Relaxed structures: Zr2Ge

In Zr2Ge, a fraction x of the Ge atoms was replaced by Sn. Every composition used one cell of 12 atoms with 4 of these sites, and the atoms and the lattice relaxed.

Zr2Ge (P4/nmm), relaxed in optPBE-vdW (VASP):
{"group": "P4/nmm", "origin": 2, "cell": {"a": 3.974, "c": 7.757}, "sites": [["Ge", "2c", 0.25, 0.25, 0.7238], ["Zr", "2a", 0.25, 0.75, 0], ["Zr", "2c", 0.25, 0.25, 0.3615]]}

Zr2Ge (P4/nmm), relaxed in r2SCAN+D3(BJ)-ATM+SOC (our DFT code):
{"group": "P4/nmm", "origin": 2, "cell": {"a": 3.941, "c": 7.706}, "sites": [["Ge", "2c", 0.25, 0.25, 0.7248], ["Zr", "2a", 0.25, 0.75, 0], ["Zr", "2c", 0.25, 0.25, 0.3619]]}

Zr8SnGe3 (I4mm), relaxed in PBEsol (our DFT code):
{"group": "I4mm", "cell": {"a": 5.591, "c": 15.53}, "sites": [["Ge", "2a", 0, 0, 0.613], ["Ge", "4b", 0, 0.5, 0.3875], ["Sn", "2a", 0, 0, 0.1116], ["Zr", "2a", 0, 0, 0.4313], ["Zr", "2a", 0, 0, 0.9262], ["Zr", "4b", 0, 0.5, 0.0664], ["Zr", "8c", 0.2479, 0.2479, 0.7525]]}

Zr8SnGe3 (I4mm), relaxed in HSE06 (our DFT code):
{"group": "I4mm", "cell": {"a": 5.654, "c": 15.568}, "sites": [["Ge", "2a", 0, 0, 0.6135], ["Ge", "4b", 0, 0.5, 0.387], ["Sn", "2a", 0, 0, 0.1118], ["Zr", "2a", 0, 0, 0.4306], ["Zr", "2a", 0, 0, 0.9255], ["Zr", "4b", 0, 0.5, 0.0672], ["Zr", "8c", 0.2481, 0.2481, 0.7525]]}

Zr8SnGe3 (I4mm), relaxed in HSE12s (our DFT code):
{"group": "I4mm", "cell": {"a": 5.664, "c": 15.546}, "sites": [["Ge", "2a", 0, 0, 0.6136], ["Ge", "4b", 0, 0.5, 0.3869], ["Sn", "2a", 0, 0, 0.1118], ["Zr", "2a", 0, 0, 0.4304], ["Zr", "2a", 0, 0, 0.9253], ["Zr", "4b", 0, 0.5, 0.0674], ["Zr", "8c", 0.2481, 0.2481, 0.7525]]}

Zr4SnGe (Imma), relaxed in PBEsol (our DFT code):
{"group": "Imma", "cell": {"a": 5.648, "b": 5.665, "c": 15.689}, "sites": [["Ge", "4e", 0, 0.25, 0.3867], ["Sn", "4e", 0, 0.25, 0.8889], ["Zr", "4e", 0, 0.25, 0.0728], ["Zr", "4e", 0, 0.25, 0.5663], ["Zr", "8g", 0.25, 0.0044, 0.25]]}

Zr4SnGe (Imma), relaxed in optPBE-vdW (VASP):
{"group": "Imma", "cell": {"a": 5.744, "b": 5.763, "c": 15.857}, "sites": [["Ge", "4e", 0, 0.25, 0.1128], ["Sn", "4e", 0, 0.25, 0.6104], ["Zr", "4e", 0, 0.25, 0.4261], ["Zr", "4e", 0, 0.25, 0.9331], ["Zr", "8g", 0.25, 0.0041, 0.25]]}

Zr4SnGe (Imma), relaxed in r2SCAN+D3(BJ)-ATM+SOC (our DFT code):
{"group": "Imma", "cell": {"a": 5.695, "b": 5.718, "c": 15.752}, "sites": [["Ge", "4e", 0, 0.25, 0.6133], ["Sn", "4e", 0, 0.25, 0.111], ["Zr", "4e", 0, 0.25, 0.4331], ["Zr", "4e", 0, 0.25, 0.9267], ["Zr", "8g", 0.25, 0.0043, 0.75]]}

Zr4SnGe (Imma), relaxed in HSE06 (our DFT code):
{"group": "Imma", "cell": {"a": 5.701, "b": 5.744, "c": 15.72}, "sites": [["Ge", "4e", 0, 0.25, 0.3862], ["Sn", "4e", 0, 0.25, 0.8888], ["Zr", "4e", 0, 0.25, 0.0737], ["Zr", "4e", 0, 0.25, 0.5672], ["Zr", "8g", 0.25, 0.0041, 0.25]]}

Zr4SnGe (Imma), relaxed in HSE12s (our DFT code):
{"group": "Imma", "cell": {"a": 5.713, "b": 5.752, "c": 15.698}, "sites": [["Ge", "4e", 0, 0.25, 0.6139], ["Sn", "4e", 0, 0.25, 0.1113], ["Zr", "4e", 0, 0.25, 0.4326], ["Zr", "4e", 0, 0.25, 0.926], ["Zr", "8g", 0.25, 0.0041, 0.75]]}

Zr8Sn3Ge (I4mm), relaxed in PBEsol (our DFT code):
{"group": "I4mm", "cell": {"a": 5.711, "c": 15.871}, "sites": [["Ge", "2a", 0, 0, 0.8864], ["Sn", "2a", 0, 0, 0.3893], ["Sn", "4b", 0, 0.5, 0.112], ["Zr", "2a", 0, 0, 0.0633], ["Zr", "2a", 0, 0, 0.5712], ["Zr", "4b", 0, 0.5, 0.4276], ["Zr", "8c", 0.2476, 0.2476, 0.7526]]}

Zr8Sn3Ge (I4mm), relaxed in HSE06 (our DFT code):
{"group": "I4mm", "cell": {"a": 5.78, "c": 15.893}, "sites": [["Ge", "2a", 0, 0, 0.8859], ["Sn", "2a", 0, 0, 0.3891], ["Sn", "4b", 0, 0.5, 0.1121], ["Zr", "2a", 0, 0, 0.0645], ["Zr", "2a", 0, 0, 0.5723], ["Zr", "4b", 0, 0.5, 0.4266], ["Zr", "8c", 0.2477, 0.2477, 0.7526]]}

Zr8Sn3Ge (I4mm), relaxed in HSE12s (our DFT code):
{"group": "I4mm", "cell": {"a": 5.791, "c": 15.867}, "sites": [["Ge", "2a", 0, 0, 0.8858], ["Sn", "2a", 0, 0, 0.3891], ["Sn", "4b", 0, 0.5, 0.1122], ["Zr", "2a", 0, 0, 0.0648], ["Zr", "2a", 0, 0, 0.5726], ["Zr", "4b", 0, 0.5, 0.4263], ["Zr", "8c", 0.2478, 0.2478, 0.7527]]}

Zr2Sn (P4/nmm), relaxed in optPBE-vdW (VASP):
{"group": "P4/nmm", "origin": 2, "cell": {"a": 4.152, "c": 8.087}, "sites": [["Sn", "2c", 0.25, 0.25, 0.2782], ["Zr", "2a", 0.25, 0.75, 0], ["Zr", "2c", 0.25, 0.25, 0.6444]]}

Zr2Sn (P4/nmm), relaxed in r2SCAN+D3(BJ)-ATM+SOC (our DFT code):
{"group": "P4/nmm", "origin": 2, "cell": {"a": 4.12, "c": 8.035}, "sites": [["Sn", "2c", 0.25, 0.25, 0.277], ["Zr", "2a", 0.25, 0.75, 0], ["Zr", "2c", 0.25, 0.25, 0.6434]]}

Zr2Sn (P4/nmm), relaxed in HSE12s (our DFT code):
{"group": "P4/nmm", "origin": 2, "cell": {"a": 4.139, "c": 8.005}, "sites": [["Sn", "2c", 0.25, 0.25, 0.2764], ["Zr", "2a", 0.25, 0.75, 0], ["Zr", "2c", 0.25, 0.25, 0.6449]]}
